Relaxed structures: TeS2

In TeS2, a fraction x of the Te atoms was replaced by Mo. Every composition used one cell of 12 atoms with 4 of these sites, and the atoms and the lattice relaxed.

TeS2 (R-3m), relaxed in r2SCAN+rVV10:
{"group": "R-3m", "cell": {"a": 3.794, "c": 18.005}, "sites": [["S", "6c", 0, 0, 0.2475], ["Te", "3a", 0, 0, 0]]}

MoTe3S8 (R-3m), spin-polarized, relaxed in rVV10:
{"group": "R-3m", "cell": {"a": 7.69, "c": 17.256}, "sites": [["Mo", "3a", 0, 0, 0], ["S", "6c", 0, 0, 0.2432], ["S", "18h", 0.0299, 0.5149, 0.7476], ["Te", "9e", 0, 0.5, 0]]}

MoTeS4 (P2/m), spin-polarized, relaxed in rVV10:
{"group": "P2/m", "cell": {"a": 6.192, "b": 3.509, "c": 6.745, "beta": 111.91}, "sites": [["Mo", "1a", 0, 0, 0], ["S", "2m", 0.2508, 0, 0.7925], ["S", "2n", 0.2414, 0.5, 0.2425], ["Te", "1f", 0, 0.5, 0.5]]}

Mo3TeS8 (R-3m), spin-polarized, unstable to distortion according to a learned potential, relaxed in rVV10:
{"group": "R-3m", "cell": {"a": 7.021, "c": 17.615}, "sites": [["Mo", "9d", 0, 0.5, 0.5], ["S", "6c", 0, 0, 0.2495], ["S", "18h", 0.0127, 0.5063, 0.7493], ["Te", "3b", 0, 0, 0.5]]}
